Crystal record: LiCuGa2Se4 (I-4)

This crystal was modelled from CuGaSe2 (I-42d) by replacing 50% of the Cu by Ag in an ordered pattern, then replacing Ag by Li.

We optimised the atoms and lattice with plane-wave r2SCAN in VASP, keeping the symmetry. We then ran the hybrid B3LYP (VASP) on the result. For comparison we relaxed it with PBEsol (GPAW) and the machine-learned potential SevenNet-l3i5.

Computing times, on virtual CPUs of a shared Intel Xeon server
Method | k-points | One run
r2SCAN (VASP) | 6×6×6 | not given
r2SCAN (GPAW) | 6×6×6 | 5.4 min on 8 CPUs
PBEsol (GPAW) | 6×6×6 | 1.8 min on 2 CPUs
B3LYP (VASP) | 3×3×3 | not given
SevenNet-l3i5 | n/a | under 1 s on 1 CPU
One run is the wall time to compute the 8-atom cell from scratch, at fixed geometry with those k-points, plus any analysis of its bands, orbitals and charges, which differs between methods.

data_LiCuGa2Se4
_symmetry_space_group_name_H-M 'I-4'
_symmetry_Int_Tables_number 82
_cell_length_a 5.699
_cell_length_b 5.699
_cell_length_c 11.057
_cell_angle_alpha 90
_cell_angle_beta 90
_cell_angle_gamma 90
loop_
_atom_site_label
_atom_site_fract_x
_atom_site_fract_y
_atom_site_fract_z
Li1 0 0.5 0.25
Cu1 0 0 0
Ga1 0.5 0 0.25
Ga2 0 0 0.5
Se1 0.2557 0.244 0.1225

Li has 4 Se at 2.50 Å; Ga has 4 Se at 2.42 to 2.43 Å; Cu has 4 Se at 2.43 Å.

Property | r2SCAN | B3LYP | PBEsol | SevenNet-l3i5
Band gap (eV) | 1.36 | 2.41 | 0.89 | n/a
Formation energy (eV/atom) | −0.818 | n/a | −0.667 | −0.697
Volume per atom (Å³) | 22.44 | n/a | 22.36 | 23.19
Bulk modulus (GPa) | n/a | n/a | n/a | 44
Harmonic-mean electron mass (m_e) | 0.162 | n/a | 0.118 | n/a
Harmonic-mean hole mass (m_e) | 0.47 | n/a | 0.34 | n/a

In r2SCAN the gap is direct; the valence edge is mainly Cu d and Se p; the conduction edge is mainly Ga s and Se s.

At 0 K, SevenNet-l3i5 finds no imaginary vibration in a supercell of 64 atoms.